Relaxed structures: Nb3VO8

In Nb3VO8, every V atom was replaced by Ti, Hf or Ta. Each began in the structure of Nb3VO8, and the atoms and the lattice relaxed within its symmetry.

Nb3VO8 (C222), spin-polarized, relaxed in WC (SIESTA):
{"group": "C222", "cell": {"a": 5.605, "b": 8.66, "c": 5.603}, "sites": [["Nb", "2a", 0, 0, 0], ["Nb", "4k", 0.25, 0.25, 0.2581], ["O", "4g", 0, 0.2416, 0], ["O", "4h", 0, 0.2585, 0.5], ["O", "8l", 0.2465, 0.4928, 0.2539], ["V", "2c", 0, 0.5, 0.5]]}

Nb3TiO8 (C222), unstable to distortion according to a learned potential, relaxed in WC (SIESTA):
{"group": "C222", "cell": {"a": 5.627, "b": 8.769, "c": 5.631}, "sites": [["Nb", "2a", 0, 0, 0], ["Nb", "4k", 0.25, 0.25, 0.2508], ["O", "4g", 0, 0.2433, 0], ["O", "4h", 0, 0.2649, 0.5], ["O", "8l", 0.2477, 0.4894, 0.2546], ["Ti", "2c", 0, 0.5, 0.5]]}

Nb3HfO8 (C222), unstable to distortion according to a learned potential, relaxed in PBEsol (VASP):
{"group": "C222", "cell": {"a": 5.706, "b": 8.996, "c": 5.71}, "sites": [["Hf", "2c", 0, 0.5, 0.5], ["Nb", "2a", 0, 0, 0], ["Nb", "4k", 0.25, 0.25, 0.2419], ["O", "4g", 0, 0.2411, 0], ["O", "4h", 0, 0.2656, 0.5], ["O", "8l", 0.2469, 0.0166, 0.249]]}

Nb3HfO8 (C222), unstable to distortion according to a learned potential, relaxed in WC (SIESTA):
{"group": "C222", "cell": {"a": 5.717, "b": 8.984, "c": 5.72}, "sites": [["Hf", "2c", 0, 0.5, 0.5], ["Nb", "2a", 0, 0, 0], ["Nb", "4k", 0.25, 0.25, 0.2426], ["O", "4g", 0, 0.2418, 0], ["O", "4h", 0, 0.2642, 0.5], ["O", "8l", 0.2469, 0.0154, 0.249]]}

Nb3TaO8 (C222), unstable to distortion according to a learned potential, relaxed in WC (SIESTA):
{"group": "C222", "cell": {"a": 5.676, "b": 8.729, "c": 5.687}, "sites": [["Nb", "2a", 0, 0, 0], ["Nb", "4k", 0.25, 0.25, 0.2383], ["O", "4g", 0, 0.2525, 0], ["O", "4h", 0, 0.2645, 0.5], ["O", "8l", 0.2476, 0.495, 0.2548], ["Ta", "2c", 0, 0.5, 0.5]]}

Nb3HfO8 (C222), held on the lattice of Nb3VO8, relaxed in PBEsol (VASP):
{"group": "C222", "cell": {"a": 5.595, "b": 8.653, "c": 5.591}, "sites": [["Hf", "2c", 0, 0.5, 0.5], ["Nb", "2a", 0, 0, 0], ["Nb", "4k", 0.25, 0.25, 0.2449], ["O", "4g", 0, 0.2472, 0], ["O", "4h", 0, 0.256, 0.5], ["O", "8l", 0.2468, 0.0076, 0.248]]}

Nb3HfO8 (C222), held on the lattice of Nb3VO8, relaxed in WC (SIESTA):
{"group": "C222", "cell": {"a": 5.605, "b": 8.659, "c": 5.603}, "sites": [["Hf", "2c", 0, 0.5, 0.5], ["Nb", "2a", 0, 0, 0], ["Nb", "4k", 0.25, 0.25, 0.2453], ["O", "4g", 0, 0.2477, 0], ["O", "4h", 0, 0.2551, 0.5], ["O", "8l", 0.2469, 0.0068, 0.2481]]}
